Relaxed structures: Ge6Si5C3

One point defect at a time was put into Ge6Si5C3: C vacancy (next to 1 Ge and 3 Si); Ge vacancy (site 6 of 6); Ge interstitial. The perfect cell has 28 atoms. Its lattice was held, and the atoms relaxed.

Ge6Si5C3 (Cm), relaxed in PBEsol:
{"group": "Cm", "cell": {"a": 25.633, "b": 3.571, "c": 5.151, "beta": 101.14}, "sites": [["C", "2a", 0.1424, 0, 0.1189], ["C", "2a", 0.359, 0, 0.1308], ["C", "2a", 0.4969, 0, 0.2659], ["Ge", "2a", 0.0047, 0, 0.0635], ["Ge", "2a", 0.0649, 0.5, 0.5411], ["Ge", "2a", 0.2097, 0, 0.9657], ["Ge", "2a", 0.3565, 0.5, 0.9192], ["Ge", "2a", 0.4282, 0, 0.3988], ["Ge", "2a", 0.4308, 0.5, 0.7004], ["Si", "2a", 0.0795, 0, 0.8497], ["Si", "2a", 0.1376, 0.5, 0.3041], ["Si", "2a", 0.2062, 0.5, 0.67], ["Si", "2a", 0.2875, 0.5, 0.5451], ["Si", "2a", 0.2961, 0, 0.2769]]}

A neutral C vacancy (next to 1 Ge and 3 Si) in Ge6Si5C3 (Cm), 28-atom cell, relaxed in r2SCAN:
27
Lattice="1.0381 -3.5863 -5.048 1.0381 3.5863 -5.048 11.8419 -1.7931 4.9759" pbc="T T T"
Ge 3.108 -1.538 -7.234
Si 6.598 -1.799 -6.288
Si 4.508 -1.588 -5.282
Ge 1.152 0.002 -5.286
Si 4.481 1.58 -5.285
Si 8.41 -1.807 -4.866
Ge 12.097 -1.797 -4.284
Si 3.663 -3.589 -4.234
C 4.444 -0.003 -4.179
Si 8.277 -3.581 -3.414
Si 2.686 -0.002 -3.449
Si 8.275 -0.004 -3.446
Ge 11.576 -3.559 -2.767
Ge 11.563 -0.027 -2.779
Ge 5.844 -3.583 -2.71
Ge 5.884 -0.001 -2.727
Ge 2.05 -2.049 -2.191
C 9.648 -3.573 -2.08
C 9.634 -0.012 -2.096
C 13.092 -3.525 -1.444
C 13.075 -0.059 -1.45
Si 5.517 -1.784 -1.244
Ge 9.342 -1.788 -1.02
Ge 9.434 1.789 -1.017
Ge 0.37 0.002 -0.293
Si 7.308 -1.778 0.187
Ge 10.876 -1.789 0.806

A neutral C vacancy (next to 1 Ge and 3 Si) in Ge6Si5C3 (Cm), 28-atom cell, relaxed in PBEsol:
27
Lattice="1.0401 -3.5711 -5.0453 1.0401 3.5711 -5.0453 11.8162 -1.7856 4.9633" pbc="T T T"
Ge 3.108 -1.497 -7.249
Si 6.575 -1.787 -6.284
Si 4.488 -1.582 -5.27
Ge 1.174 0.003 -5.283
Si 4.458 1.57 -5.276
Si 8.398 -1.8 -4.878
Ge 12.097 -1.79 -4.298
Si 3.635 -3.576 -4.215
C 4.449 -0.004 -4.166
Si 8.268 -3.564 -3.408
Si 2.696 -0.002 -3.427
Si 8.266 -0.005 -3.446
Ge 11.555 -3.539 -2.759
Ge 11.538 -0.031 -2.772
Ge 5.835 -3.57 -2.75
Ge 5.885 -0.002 -2.733
Ge 2.042 -2.074 -2.209
C 9.639 -3.557 -2.082
C 9.62 -0.011 -2.098
C 13.073 -3.509 -1.452
C 13.051 -0.057 -1.458
Si 5.49 -1.783 -1.245
Ge 9.324 -1.78 -1.034
Ge 9.421 1.782 -1.029
Ge 0.383 0.003 -0.311
Si 7.29 -1.769 0.174
Ge 10.864 -1.78 0.795

A neutral Ge vacancy (site 6 of 6) in Ge6Si5C3 (Cm), 28-atom cell, relaxed in r2SCAN:
27
Lattice="1.0381 -3.5863 -5.048 1.0381 3.5863 -5.048 11.8419 -1.7931 4.9759" pbc="T T T"
Si 3.575 0.007 -8.601
Ge 3.121 -1.787 -7.132
Si 6.797 -1.797 -6.322
Ge 1.181 -0.004 -5.294
Si 4.671 -1.787 -5.233
Si 4.58 1.792 -5.23
Si 8.703 -1.79 -4.904
C 4.38 -3.582 -4.249
C 4.527 -0.001 -4.207
Si 8.357 -3.57 -3.474
Si 2.743 -0.005 -3.485
Si 8.388 -0.015 -3.466
Ge 11.608 -3.249 -2.88
Ge 11.6 -0.34 -2.876
Ge 5.89 -3.577 -2.782
Ge 5.992 -0.009 -2.773
C 9.719 -3.545 -2.126
Ge 2.037 -1.796 -2.079
C 9.734 -0.042 -2.116
C 13.044 -3.532 -1.479
C 13.016 -0.06 -1.477
Si 5.577 -1.784 -1.299
Ge 9.401 -1.794 -1.045
Ge 9.873 1.794 -1.045
Si 7.371 -1.797 0.151
Ge 10.908 -1.8 0.817
Ge 11.567 -1.793 4.532

A neutral Ge vacancy (site 6 of 6) in Ge6Si5C3 (Cm), 28-atom cell, relaxed in PBEsol:
27
Lattice="1.0401 -3.5711 -5.0453 1.0401 3.5711 -5.0453 11.8162 -1.7856 4.9633" pbc="T T T"
Si 3.57 0.008 -8.614
Ge 3.113 -1.776 -7.119
Si 6.791 -1.79 -6.305
Ge 1.183 -0.004 -5.302
Si 4.661 -1.779 -5.217
Si 4.56 1.784 -5.212
Si 8.712 -1.783 -4.911
C 4.374 -3.566 -4.246
C 4.53 0 -4.207
Si 8.345 -3.555 -3.466
Si 2.747 -0.006 -3.489
Si 8.381 -0.014 -3.46
Ge 11.588 -3.221 -2.909
Ge 11.579 -0.355 -2.905
Ge 5.88 -3.563 -2.794
Ge 5.992 -0.007 -2.783
C 9.71 -3.533 -2.128
Ge 2.022 -1.792 -2.07
C 9.725 -0.038 -2.118
C 13.015 -3.519 -1.493
C 12.982 -0.059 -1.49
Si 5.551 -1.775 -1.295
Ge 9.392 -1.786 -1.06
Ge 9.877 1.786 -1.05
Si 7.357 -1.788 0.137
Ge 10.887 -1.793 0.821
Ge 11.532 -1.786 4.514

A neutral Ge interstitial in Ge6Si5C3 (Cm), 28-atom cell, relaxed in r2SCAN:
29
Lattice="1.0381 -3.5863 -5.048 1.0381 3.5863 -5.048 11.8419 -1.7931 4.9759" pbc="T T T"
Ge 3.769 -1.655 -7.236
Ge 1.556 -1.106 -6.875
Si 6.813 -1.734 -6.394
Si 4.885 -1.672 -5.204
Ge 1.398 0.58 -5.233
Si 8.453 -1.855 -4.804
C 4.579 -3.412 -4.315
C 4.724 0.093 -4.306
Ge 11.939 -2.218 -3.908
Si 2.844 -3.398 -3.576
Si 3 0.147 -3.559
Si 8.432 0.013 -3.5
Si 8.136 -3.657 -3.45
Ge 5.885 -3.508 -2.793
Ge 11.648 0.033 -2.794
Ge 6.103 0.079 -2.812
Ge 2.172 -1.589 -2.151
C 9.722 -0.022 -2.101
C 9.326 -3.716 -2.04
C 13.167 0.322 -1.496
Si 5.701 -1.701 -1.361
Ge 9.421 -1.863 -1.131
C 12.088 -3.947 -1.022
Ge 9.389 1.636 -0.927
Si 3.69 -1.635 -0.252
Ge 0.022 -0.061 -0.108
Si 7.447 -1.776 0.133
Ge 11.287 -2.535 0.165
Ge 10.062 -0.659 2.318

A neutral Ge interstitial in Ge6Si5C3 (Cm), 28-atom cell, relaxed in PBEsol:
29
Lattice="1.0401 -3.5711 -5.0453 1.0401 3.5711 -5.0453 11.8162 -1.7856 4.9633" pbc="T T T"
Ge 3.804 -1.659 -7.217
Ge 1.574 -1.087 -6.888
Si 6.794 -1.73 -6.387
Si 4.88 -1.663 -5.165
Ge 1.412 0.593 -5.209
Si 8.44 -1.857 -4.803
C 4.567 -3.399 -4.314
C 4.738 0.102 -4.307
Ge 11.909 -2.213 -3.929
Si 2.836 -3.391 -3.572
Si 8.435 0.018 -3.507
Si 3.019 0.127 -3.548
Si 8.106 -3.653 -3.442
Ge 5.856 -3.488 -2.792
Ge 11.627 0.034 -2.797
Ge 6.111 0.082 -2.826
Ge 2.16 -1.598 -2.142
C 9.715 -0.013 -2.107
C 9.307 -3.709 -2.044
C 13.141 0.323 -1.514
Si 5.663 -1.68 -1.356
Ge 9.406 -1.849 -1.158
C 12.058 -3.927 -1.056
Ge 9.374 1.642 -0.942
Si 3.658 -1.629 -0.224
Ge 0.029 -0.052 -0.119
Ge 11.271 -2.529 0.145
Si 7.432 -1.763 0.112
Ge 10.034 -0.677 2.278
